Relaxed structures: In6GaP4As3

One point defect at a time was put into In6GaP4As3: Ga-on-P antisite (site 1 of 4); In-on-P antisite (site 3 of 4); In vacancy (site 1 of 6). The perfect cell has 28 atoms. Its lattice was held, and the atoms relaxed.

A neutral Ga-on-P antisite (site 1 of 4) in In6GaP4As3 (P1), 28-atom cell, spin-polarized, relaxed in r2SCAN:
28
Lattice="-1.1693 4.1837 5.8106 1.1688 4.1843 -5.8111 -14.984 -2.0912 -0.0158" pbc="T T T"
In -13.675 2.14 -5.774
In -9.772 2.069 -4.953
As -1.124 4.234 -4.789
In -5.583 2.093 -4.12
P -12.06 2.064 -3.784
In -1.403 2.104 -3.292
P -7.951 2.083 -3.157
Ga -12.315 4.157 -2.492
P -3.774 2.098 -2.313
In -8.252 4.178 -1.739
P -14.54 -0.001 -1.505
Ga -14.544 4.171 -1.549
In -4.076 4.196 -0.901
As -10.745 -0.009 -0.698
As -10.652 4.167 -0.703
In -14.81 2.05 0.04
As -6.507 0.006 0.164
As -6.464 4.188 0.164
In -10.972 2.092 0.857
As -2.279 4.181 0.994
In -6.833 2.102 1.667
P -13.24 2.072 2.053
In -2.695 2.139 2.604
P -9.172 2.093 2.657
Ga -13.559 4.166 3.278
P -5.066 2.111 3.486
In -9.492 4.183 4.083
In -5.273 4.199 4.933

A neutral Ga-on-P antisite (site 1 of 4) in In6GaP4As3 (P1), 28-atom cell, spin-polarized, relaxed in PBEsol:
28
Lattice="-1.1639 4.168 5.7832 1.1633 4.1686 -5.7837 -14.9205 -2.0832 -0.017" pbc="T T T"
In -13.593 2.132 -5.761
In -9.73 2.069 -4.922
As -1.102 4.212 -4.774
In -5.559 2.085 -4.094
P -12.01 2.072 -3.763
In -1.395 2.09 -3.28
P -7.915 2.077 -3.138
Ga -12.267 4.157 -2.489
P -3.753 2.086 -2.301
In -8.22 4.164 -1.73
P -14.481 0.003 -1.503
Ga -14.49 4.16 -1.536
In -4.058 4.173 -0.894
As -10.705 -0.005 -0.696
As -10.612 4.16 -0.697
In -14.749 2.041 0.026
As -6.476 0.002 0.162
As -6.438 4.17 0.168
In -10.929 2.089 0.851
As -2.267 4.148 0.998
In -6.809 2.09 1.661
P -13.189 2.072 2.036
P -9.138 2.087 2.647
In -2.69 2.108 2.595
Ga -13.506 4.16 3.25
P -5.049 2.095 3.472
In -9.455 4.169 4.065
In -5.241 4.179 4.91

A neutral In-on-P antisite (site 3 of 4) in In6GaP4As3 (P1), 28-atom cell, spin-polarized, relaxed in r2SCAN:
28
Lattice="-1.1693 4.1837 5.8106 1.1688 4.1843 -5.8111 -14.984 -2.0912 -0.0158" pbc="T T T"
In -10.018 2.109 -4.888
As -1.147 4.174 -4.805
In -5.306 2.075 -3.983
P -12.282 2.095 -3.776
In -1.26 2.091 -3.259
In -7.889 2.08 -3.207
Ga -12.47 4.195 -2.553
P -3.552 2.083 -2.218
In -8.38 4.375 -1.635
P -14.488 -0.004 -1.452
P -14.589 4.196 -1.499
In -4.057 4.194 -0.897
As -10.784 -0.033 -0.715
As -10.826 4.235 -0.722
In -14.817 2.101 -0.031
As -6.463 4.221 0.148
As -6.464 -0.061 0.176
In -11.003 2.099 0.81
As -2.252 4.192 1.001
In -6.735 2.087 1.633
P -13.274 2.1 2.017
In -2.589 2.093 2.518
P -9.131 2.097 2.567
Ga -13.577 4.185 3.267
P -4.961 2.092 3.47
In -9.517 3.997 4.193
In -5.258 4.166 4.912
In -16.075 2.093 5.765

A neutral In-on-P antisite (site 3 of 4) in In6GaP4As3 (P1), 28-atom cell, spin-polarized, relaxed in PBEsol:
28
Lattice="-1.1639 4.168 5.7832 1.1633 4.1686 -5.7837 -14.9205 -2.0832 -0.017" pbc="T T T"
In -9.972 2.108 -4.845
As -1.142 4.156 -4.78
In -5.258 2.056 -3.955
P -12.234 2.09 -3.752
In -7.834 2.073 -3.182
In -1.243 2.081 -3.237
Ga -12.424 4.186 -2.549
P -3.522 2.071 -2.189
In -8.361 4.367 -1.641
P -14.535 4.183 -1.493
P -14.419 -0.003 -1.438
In -4.049 4.182 -0.896
As -10.736 -0.038 -0.711
As -10.791 4.236 -0.715
In -14.753 2.097 -0.034
As -6.45 4.21 0.139
As -6.447 -0.076 0.177
In -10.958 2.095 0.794
As -2.245 4.178 0.993
In -6.708 2.076 1.614
P -13.215 2.094 2.002
P -9.092 2.089 2.538
In -2.583 2.086 2.506
Ga -13.515 4.167 3.244
P -4.947 2.083 3.447
In -9.478 3.973 4.162
In -5.241 4.142 4.892
In -16.001 2.085 5.737

A neutral In vacancy (site 1 of 6) in In6GaP4As3 (P1), 28-atom cell, relaxed in r2SCAN:
27
Lattice="-1.1693 4.1837 5.8106 1.1688 4.1843 -5.8111 -14.984 -2.0912 -0.0158" pbc="T T T"
In -9.953 2.08 -4.97
In -5.685 2.076 -4.001
P -12.346 2.072 -3.921
In -1.509 2.344 -3.358
P -8.11 2.084 -3.13
Ga -12.537 4.19 -2.552
P -3.826 2.084 -2.19
In -8.387 4.177 -1.675
In -8.338 0.014 -1.629
P -14.65 -0.107 -1.452
P -14.667 4.244 -1.494
In -4.139 4.209 -0.805
As -10.826 0.021 -0.704
As -10.854 4.153 -0.726
In -3.963 0.052 -0.583
In -14.952 2.085 0.01
As -6.567 4.19 0.235
As -6.492 0.021 0.31
In -11.031 2.095 0.909
As -2.362 4.183 1.125
In -6.809 2.137 1.839
P -13.347 2.084 2.027
In -2.712 1.804 2.396
P -9.212 2.106 2.729
Ga -13.691 4.151 3.278
P -4.968 2.162 3.654
As -1.257 4.155 5.718

A neutral In vacancy (site 1 of 6) in In6GaP4As3 (P1), 28-atom cell, relaxed in PBEsol:
27
Lattice="-1.1639 4.168 5.7832 1.1633 4.1686 -5.7837 -14.9205 -2.0832 -0.017" pbc="T T T"
In -9.931 2.075 -4.949
In -5.663 2.066 -3.979
P -12.326 2.071 -3.909
In -1.507 2.342 -3.358
P -8.085 2.074 -3.119
Ga -12.499 4.176 -2.547
P -3.804 2.061 -2.178
In -8.354 4.16 -1.668
In -8.287 0.014 -1.614
P -14.607 -0.1 -1.451
P -14.624 4.235 -1.486
In -4.112 4.185 -0.809
As -10.777 0.026 -0.705
As -10.816 4.138 -0.724
In -3.876 0.038 -0.551
In -14.887 2.08 -0.001
As -6.533 4.172 0.23
As -6.426 0.016 0.308
In -10.983 2.089 0.911
As -2.348 4.166 1.124
In -6.77 2.126 1.831
P -13.294 2.08 2.013
In -2.69 1.795 2.382
P -9.165 2.097 2.718
Ga -13.643 4.143 3.256
P -4.934 2.151 3.634
As -1.304 4.147 5.702
